Relaxed structures: BaPdZnAl

In BaPdZnAl, every Zn atom was replaced by Cu or In. Each began in the structure of BaPdZnAl, and the atoms and the lattice relaxed within its symmetry.

BaPdZnAl (R3m), relaxed in LDA (GPAW):
{"group": "R3m", "cell": {"a": 4.302, "c": 17.393}, "sites": [["Al", "3a", 0, 0, 0.8061], ["Ba", "3a", 0, 0, 0.9988], ["Pd", "3a", 0, 0, 0.4939], ["Zn", "3a", 0, 0, 0.192]]}

BaPdZnAl (R3m), relaxed in rMS-RPBEl (VASP):
{"group": "R3m", "cell": {"a": 4.405, "c": 17.998}, "sites": [["Al", "3a", 0, 0, 0.1918], ["Ba", "3a", 0, 0, 0.9998], ["Pd", "3a", 0, 0, 0.5083], ["Zn", "3a", 0, 0, 0.8093]]}

BaPdZnAl (R3m), relaxed in HSE06 (our DFT code):
{"group": "R3m", "cell": {"a": 4.424, "c": 17.898}, "sites": [["Al", "3a", 0, 0, 0.1902], ["Ba", "3a", 0, 0, 0.9986], ["Pd", "3a", 0, 0, 0.5097], ["Zn", "3a", 0, 0, 0.8106]]}

BaPdZnAl (R3m), relaxed in HSEsol+SOC (our DFT code):
{"group": "R3m", "cell": {"a": 4.375, "c": 17.669}, "sites": [["Al", "3a", 0, 0, 0.1905], ["Ba", "3a", 0, 0, 0.999], ["Pd", "3a", 0, 0, 0.5093], ["Zn", "3a", 0, 0, 0.8104]]}

BaPdZnAl (R3m), relaxed in rev-vdW-DF2 (CP2K):
{"group": "R3m", "cell": {"a": 4.406, "c": 17.78}, "sites": [["Al", "3a", 0, 0, 0.8048], ["Ba", "3a", 0, 0, 0.9991], ["Pd", "3a", 0, 0, 0.4933], ["Zn", "3a", 0, 0, 0.1936]]}

BaPdCuAl (R3m), relaxed in LDA (GPAW):
{"group": "R3m", "cell": {"a": 4.283, "c": 16.994}, "sites": [["Al", "3a", 0, 0, 0.8106], ["Ba", "3a", 0, 0, 0.001], ["Cu", "3a", 0, 0, 0.1905], ["Pd", "3a", 0, 0, 0.4887]]}

BaPdCuAl (R3m), relaxed in r2SCAN (our DFT code):
{"group": "R3m", "cell": {"a": 4.36, "c": 17.484}, "sites": [["Al", "3a", 0, 0, 0.1872], ["Ba", "3a", 0, 0, 0.9977], ["Cu", "3a", 0, 0, 0.8115], ["Pd", "3a", 0, 0, 0.5128]]}

BaPdCuAl (R3m), relaxed in rMS-RPBEl (VASP):
{"group": "R3m", "cell": {"a": 4.374, "c": 17.582}, "sites": [["Al", "3a", 0, 0, 0.8133], ["Ba", "3a", 0, 0, 0.003], ["Cu", "3a", 0, 0, 0.188], ["Pd", "3a", 0, 0, 0.4866]]}

BaPdCuAl (R3m), relaxed in HSE06 (our DFT code):
{"group": "R3m", "cell": {"a": 4.381, "c": 17.548}, "sites": [["Al", "3a", 0, 0, 0.187], ["Ba", "3a", 0, 0, 0.9963], ["Cu", "3a", 0, 0, 0.8107], ["Pd", "3a", 0, 0, 0.5152]]}

BaPdInAl (R3m), relaxed in PBEsol (our DFT code):
{"group": "R3m", "cell": {"a": 4.441, "c": 18.462}, "sites": [["Al", "3a", 0, 0, 0.8015], ["Ba", "3a", 0, 0, 0.0037], ["In", "3a", 0, 0, 0.2042], ["Pd", "3a", 0, 0, 0.4814]]}

BaPdInAl (R3m), relaxed in LDA (GPAW):
{"group": "R3m", "cell": {"a": 4.387, "c": 18.292}, "sites": [["Al", "3a", 0, 0, 0.199], ["Ba", "3a", 0, 0, 0.9969], ["In", "3a", 0, 0, 0.7955], ["Pd", "3a", 0, 0, 0.5177]]}

BaPdInAl (R3m), relaxed in r2SCAN (our DFT code):
{"group": "R3m", "cell": {"a": 4.485, "c": 18.802}, "sites": [["Al", "3a", 0, 0, 0.1967], ["Ba", "3a", 0, 0, 0.9962], ["In", "3a", 0, 0, 0.7975], ["Pd", "3a", 0, 0, 0.5188]]}

BaPdInAl (R3m), relaxed in rMS-RPBEl (VASP):
{"group": "R3m", "cell": {"a": 4.5, "c": 18.842}, "sites": [["Al", "3a", 0, 0, 0.803], ["Ba", "3a", 0, 0, 0.0038], ["In", "3a", 0, 0, 0.202], ["Pd", "3a", 0, 0, 0.4821]]}

BaPdInAl (R3m), relaxed in HSE06 (our DFT code):
{"group": "R3m", "cell": {"a": 4.498, "c": 18.779}, "sites": [["Al", "3a", 0, 0, 0.8037], ["Ba", "3a", 0, 0, 0.0038], ["In", "3a", 0, 0, 0.2016], ["Pd", "3a", 0, 0, 0.4817]]}

BaPdInAl (R3m), relaxed in HSEsol+SOC (our DFT code):
{"group": "R3m", "cell": {"a": 4.45, "c": 18.528}, "sites": [["Al", "3a", 0, 0, 0.1967], ["Ba", "3a", 0, 0, 0.9967], ["In", "3a", 0, 0, 0.7982], ["Pd", "3a", 0, 0, 0.5175]]}

BaPdInAl (R3m), relaxed in rev-vdW-DF2 (CP2K):
{"group": "R3m", "cell": {"a": 4.479, "c": 18.912}, "sites": [["Al", "3a", 0, 0, 0.2002], ["Ba", "3a", 0, 0, 0.9959], ["In", "3a", 0, 0, 0.7933], ["Pd", "3a", 0, 0, 0.5199]]}
